Relaxed structures: Na2CN2

Films of Na2CN2 with (100) faces were cut to different thicknesses. Each has the bulk's composition, and bare surfaces. The in-plane lattice was held at the bulk's, and all atoms relaxed.

Na2CN2 (C2/m), relaxed in r2SCAN+D3(BJ) (our DFT code):
{"group": "C2/m", "cell": {"a": 4.985, "b": 4.911, "c": 5.372, "beta": 108.48}, "sites": [["C", "2a", 0, 0, 0], ["N", "4i", 0.1662, 0, 0.2256], ["Na", "4i", 0.1787, 0.5, 0.3058]]}

The (100) surface of Na2CN2 (C2/m), 7.1 Å film, relaxed in HSE06 (our DFT code):
15
Lattice="5.6017 0 0 0 4.984 0 0 0 19.4118" pbc="T T F"
Na 2.125 0 6.527
N 1.675 2.492 6.593
C 0.699 2.492 7.338
N 5.344 2.492 8.125
Na 4.996 0 8.37
Na 3.077 2.492 8.721
N 2.637 0 8.929
C 1.685 0 9.706
N 0.732 0 10.483
Na 0.292 2.492 10.691
Na 3.974 0 11.041
N 3.626 2.492 11.287
C 2.67 2.492 12.074
N 1.694 2.492 12.818
Na 1.244 0 12.885

The (100) surface of Na2CN2 (C2/m), 7.1 Å film, relaxed in PBEsol (Quantum ESPRESSO):
15
Lattice="5.4862 0 0 0 4.9556 0 0 0 19.4118" pbc="T T F"
Na 2.112 0 6.454
N 1.672 2.478 6.513
C 0.727 2.478 7.315
N 5.293 2.478 8.163
Na 4.936 0 8.364
Na 2.999 2.478 8.715
N 2.565 0 8.867
C 1.65 0 9.706
N 0.734 0 10.545
Na 0.3 2.478 10.696
Na 3.85 0 11.047
N 3.493 2.478 11.249
C 2.573 2.478 12.097
N 1.627 2.478 12.899
Na 1.187 0 12.958

The (100) surface of Na2CN2 (C2/m), 7.1 Å film, relaxed in r2SCAN (our DFT code):
15
Lattice="5.4403 0 0 0 4.9531 0 0 0 19.4118" pbc="T T F"
Na 2.093 0 6.454
N 1.651 2.477 6.512
C 0.717 2.477 7.315
N 5.252 2.477 8.169
Na 4.904 0 8.366
Na 2.962 2.477 8.72
N 2.54 0 8.866
C 1.636 0 9.706
N 0.732 0 10.546
Na 0.31 2.477 10.692
Na 3.808 0 11.045
N 3.46 2.477 11.243
C 2.555 2.477 12.097
N 1.621 2.477 12.9
Na 1.178 0 12.958

The (100) surface of Na2CN2 (C2/m), 7.1 Å film, relaxed in r2SCAN+D3(BJ) (our DFT code):
15
Lattice="5.376 0 0 0 4.9109 0 0 0 19.4118" pbc="T T F"
Na 2.086 0 6.435
N 1.637 2.455 6.487
C 0.717 2.455 7.305
N 5.205 2.455 8.176
Na 4.857 0 8.363
Na 2.92 2.455 8.724
N 2.504 0 8.85
C 1.617 0 9.706
N 0.729 0 10.562
Na 0.313 2.455 10.688
Na 3.752 0 11.049
N 3.404 2.455 11.235
C 2.517 2.455 12.107
N 1.597 2.455 12.925
Na 1.147 0 12.977

The (100) surface of Na2CN2 (C2/m), 9.5 Å film, relaxed in HSE06 (our DFT code):
20
Lattice="5.6017 0 0 0 4.984 0 0 0 21.7797" pbc="T T F"
Na 2.089 0 6.543
N 1.635 2.492 6.582
C 0.655 2.492 7.318
N 5.295 2.492 8.099
Na 4.939 0 8.432
Na 3.035 2.492 8.681
N 2.636 0 8.947
C 1.674 0 9.714
N 0.706 0 10.473
Na 0.236 2.492 10.478
Na 3.975 0 11.302
N 3.505 2.492 11.307
C 2.538 2.492 12.065
N 1.576 2.492 12.833
Na 1.176 0 13.099
Na 4.874 2.492 13.348
N 4.518 0 13.681
C 3.556 0 14.462
N 2.576 0 15.198
Na 2.122 2.492 15.237

The (100) surface of Na2CN2 (C2/m), 9.5 Å film, relaxed in PBEsol (Quantum ESPRESSO):
20
Lattice="5.4862 0 0 0 4.9556 0 0 0 21.7797" pbc="T T F"
Na 2.1 0 6.454
N 1.657 2.478 6.485
C 0.705 2.478 7.276
N 5.262 2.478 8.114
Na 4.904 0 8.412
Na 2.979 2.478 8.66
N 2.58 0 8.872
C 1.658 0 9.706
N 0.728 0 10.529
Na 0.265 2.478 10.492
Na 3.859 0 11.288
N 3.397 2.478 11.251
C 2.466 2.478 12.074
N 1.545 2.478 12.908
Na 1.145 0 13.12
Na 4.707 2.478 13.368
N 4.348 0 13.666
C 3.42 0 14.504
N 2.467 0 15.295
Na 2.025 2.478 15.326

The (100) surface of Na2CN2 (C2/m), 9.5 Å film, relaxed in r2SCAN (our DFT code):
20
Lattice="5.4403 0 0 0 4.9531 0 0 0 21.7797" pbc="T T F"
Na 2.087 0 6.46
N 1.644 2.477 6.492
C 0.702 2.477 7.282
N 5.226 2.477 8.125
Na 4.877 0 8.412
Na 2.947 2.477 8.674
N 2.558 0 8.88
C 1.645 0 9.711
N 0.724 0 10.533
Na 0.273 2.477 10.502
N 3.365 2.477 11.247
Na 3.817 0 11.278
C 2.445 2.477 12.068
N 1.532 2.477 12.9
Na 1.143 0 13.106
Na 4.653 2.477 13.368
N 4.304 0 13.655
C 3.388 0 14.497
N 2.446 0 15.288
Na 2.003 2.477 15.319

The (100) surface of Na2CN2 (C2/m), 9.5 Å film, relaxed in r2SCAN+D3(BJ) (our DFT code):
20
Lattice="5.376 0 0 0 4.9109 0 0 0 21.7797" pbc="T T F"
Na 2.091 0 6.447
N 1.641 2.455 6.472
C 0.71 2.455 7.275
N 5.186 2.455 8.133
Na 4.839 0 8.41
Na 2.912 2.455 8.685
N 2.528 0 8.869
C 1.631 0 9.716
Na 0.275 2.455 10.507
N 0.725 0 10.553
N 3.317 2.455 11.227
Na 3.766 0 11.273
C 2.41 2.455 12.063
N 1.514 2.455 12.911
Na 1.13 0 13.095
Na 4.578 2.455 13.37
N 4.232 0 13.647
C 3.332 0 14.505
N 2.401 0 15.308
Na 1.95 2.455 15.333

The (100) surface of Na2CN2 (C2/m), 11.8 Å film, relaxed in HSE06 (our DFT code):
25
Lattice="5.6017 0 0 0 4.984 0 0 0 24.1477" pbc="T T F"
Na 2.072 0 6.549
N 1.618 2.492 6.6
C 0.636 2.492 7.334
N 5.274 2.492 8.112
Na 4.918 0 8.422
Na 3.016 2.492 8.705
N 2.622 0 8.951
C 1.651 0 9.706
N 0.675 0 10.453
Na 0.189 2.492 10.533
Na 3.945 0 11.285
N 3.524 2.492 11.353
C 2.527 2.492 12.074
N 1.53 2.492 12.795
Na 1.109 0 12.863
Na 4.864 2.492 13.615
N 4.378 0 13.695
C 3.402 0 14.442
N 2.432 0 15.196
Na 2.037 2.492 15.442
Na 0.136 0 15.725
N 5.381 2.492 16.036
C 4.418 2.492 16.813
N 3.436 2.492 17.547
Na 2.982 0 17.599

The (100) surface of Na2CN2 (C2/m), 11.8 Å film, relaxed in PBEsol (Quantum ESPRESSO):
25
Lattice="5.4862 0 0 0 4.9556 0 0 0 24.1477" pbc="T T F"
Na 2.096 0 6.439
N 1.654 2.478 6.482
C 0.702 2.478 7.275
N 5.261 2.478 8.115
Na 4.901 0 8.385
Na 2.977 2.478 8.664
N 2.583 0 8.854
C 1.654 0 9.676
N 0.715 0 10.489
Na 0.24 2.478 10.529
Na 3.85 0 11.253
N 3.43 2.478 11.278
C 2.475 2.478 12.074
Na 1.099 0 12.895
N 1.519 2.478 12.869
Na 4.709 2.478 13.619
N 4.235 0 13.659
C 3.296 0 14.471
N 2.366 0 15.294
Na 1.972 2.478 15.484
Na 0.048 0 15.763
N 5.174 2.478 16.033
C 4.247 2.478 16.873
Na 2.853 0 17.709
N 3.296 2.478 17.666

The (100) surface of Na2CN2 (C2/m), 11.8 Å film, relaxed in r2SCAN (our DFT code):
25
Lattice="5.4403 0 0 0 4.9531 0 0 0 24.1477" pbc="T T F"
Na 2.087 0 6.449
N 1.643 2.477 6.492
C 0.702 2.477 7.284
N 5.227 2.477 8.127
Na 4.876 0 8.389
Na 2.947 2.477 8.683
N 2.564 0 8.866
C 1.643 0 9.686
N 0.713 0 10.498
Na 0.252 2.477 10.539
Na 3.81 0 11.248
N 3.398 2.477 11.278
C 2.454 2.477 12.074
Na 1.098 0 12.9
N 1.51 2.477 12.87
Na 4.656 2.477 13.609
N 4.195 0 13.65
C 3.265 0 14.461
N 2.344 0 15.282
Na 1.961 2.477 15.465
Na 0.032 0 15.759
N 5.121 2.477 16.02
C 4.206 2.477 16.864
Na 2.82 0 17.698
N 3.265 2.477 17.656

The (100) surface of Na2CN2 (C2/m), 11.8 Å film, relaxed in r2SCAN+D3(BJ) (our DFT code):
25
Lattice="5.376 0 0 0 4.9109 0 0 0 24.1477" pbc="T T F"
Na 2.103 0 6.44
N 1.652 2.455 6.476
C 0.722 2.455 7.281
N 5.198 2.455 8.14
Na 4.848 0 8.389
Na 2.923 2.455 8.699
N 2.545 0 8.858
C 1.638 0 9.692
N 0.72 0 10.516
Na 0.266 2.455 10.545
Na 3.764 0 11.242
N 3.355 2.455 11.262
C 2.425 2.455 12.074
Na 1.086 0 12.906
N 1.495 2.455 12.885
N 4.129 0 13.632
Na 4.584 2.455 13.602
C 3.212 0 14.455
N 2.304 0 15.289
Na 1.927 2.455 15.449
Na 0.002 0 15.759
N 5.028 2.455 16.008
C 4.128 2.455 16.867
Na 2.747 0 17.708
N 3.198 2.455 17.671

The (100) surface of Na2CN2 (C2/m), 14.2 Å film, relaxed in HSE06 (our DFT code):
30
Lattice="5.6017 0 0 0 4.984 0 0 0 26.5157" pbc="T T F"
Na 2.043 0 6.563
N 1.59 2.492 6.611
C 0.607 2.492 7.344
N 5.245 2.492 8.12
Na 4.889 0 8.44
Na 2.988 2.492 8.71
N 2.593 0 8.968
C 1.623 0 9.723
N 0.648 0 10.47
Na 0.163 2.492 10.534
Na 3.925 0 11.316
N 3.502 2.492 11.361
C 2.498 2.492 12.069
N 1.493 2.492 12.779
Na 1.064 0 12.915
Na 4.832 2.492 13.6
N 4.403 0 13.737
C 3.398 0 14.447
N 2.394 0 15.155
Na 1.971 2.492 15.2
Na 0.131 0 15.982
N 5.248 2.492 16.045
C 4.272 2.492 16.793
N 3.303 2.492 17.548
Na 2.908 0 17.806
Na 1.007 2.492 18.075
N 0.651 0 18.395
C 5.289 0 19.172
N 4.306 0 19.905
Na 3.853 2.492 19.953

The (100) surface of Na2CN2 (C2/m), 14.2 Å film, relaxed in PBEsol (Quantum ESPRESSO):
30
Lattice="5.4862 0 0 0 4.9556 0 0 0 26.5157" pbc="T T F"
Na 2.092 0 6.435
N 1.65 2.478 6.474
C 0.697 2.478 7.266
N 5.256 2.478 8.106
Na 4.897 0 8.386
Na 2.973 2.478 8.65
N 2.578 0 8.852
C 1.651 0 9.677
N 0.713 0 10.491
Na 0.237 2.478 10.512
Na 3.851 0 11.267
N 3.431 2.478 11.265
C 2.468 2.478 12.048
N 1.503 2.478 12.832
Na 1.077 0 12.931
Na 4.697 2.478 13.585
N 4.271 0 13.684
C 3.306 0 14.468
Na 1.923 2.478 15.249
N 2.343 0 15.251
Na 0.051 0 16.004
N 5.061 2.478 16.024
C 4.124 2.478 16.839
N 3.196 2.478 17.664
Na 2.802 0 17.865
Na 0.877 2.478 18.13
N 0.518 0 18.41
C 5.077 0 19.25
N 4.124 0 20.042
Na 3.682 2.478 20.08

The (100) surface of Na2CN2 (C2/m), 14.2 Å film, relaxed in r2SCAN (our DFT code):
30
Lattice="5.4403 0 0 0 4.9531 0 0 0 26.5157" pbc="T T F"
Na 2.084 0 6.45
N 1.641 2.477 6.488
C 0.699 2.477 7.28
N 5.224 2.477 8.122
Na 4.873 0 8.394
Na 2.944 2.477 8.675
N 2.561 0 8.868
C 1.641 0 9.691
N 0.712 0 10.503
Na 0.249 2.477 10.526
Na 3.812 0 11.264
N 3.401 2.477 11.269
C 2.449 2.477 12.053
N 1.495 2.477 12.837
Na 1.079 0 12.935
Na 4.647 2.477 13.58
N 4.231 0 13.678
C 3.277 0 14.463
N 2.324 0 15.247
Na 1.914 2.477 15.252
Na 0.036 0 15.989
N 5.013 2.477 16.013
C 4.085 2.477 16.825
N 3.165 2.477 17.648
Na 2.781 0 17.841
Na 0.853 2.477 18.122
N 0.502 0 18.394
C 5.027 0 19.236
N 4.085 0 20.027
Na 3.642 2.477 20.066

The (100) surface of Na2CN2 (C2/m), 14.2 Å film, relaxed in r2SCAN+D3(BJ) (our DFT code):
30
Lattice="5.376 0 0 0 4.9109 0 0 0 26.5157" pbc="T T F"
Na 2.108 0 6.444
N 1.657 2.455 6.476
C 0.726 2.455 7.28
N 5.202 2.455 8.138
Na 4.853 0 8.397
Na 2.928 2.455 8.695
N 2.55 0 8.865
C 1.644 0 9.701
N 0.728 0 10.526
Na 0.271 2.455 10.536
Na 3.775 0 11.262
N 3.366 2.455 11.254
C 2.427 2.455 12.054
Na 1.077 0 12.942
N 1.488 2.455 12.854
Na 4.581 2.455 13.574
N 4.171 0 13.662
C 3.231 0 14.462
N 2.293 0 15.261
Na 1.883 2.455 15.254
Na 0.011 0 15.98
N 4.93 2.455 15.99
C 4.014 2.455 16.815
N 3.108 2.455 17.651
Na 2.73 0 17.82
Na 0.805 2.455 18.119
N 0.456 0 18.378
C 4.932 0 19.236
N 4.001 0 20.04
Na 3.55 2.455 20.072
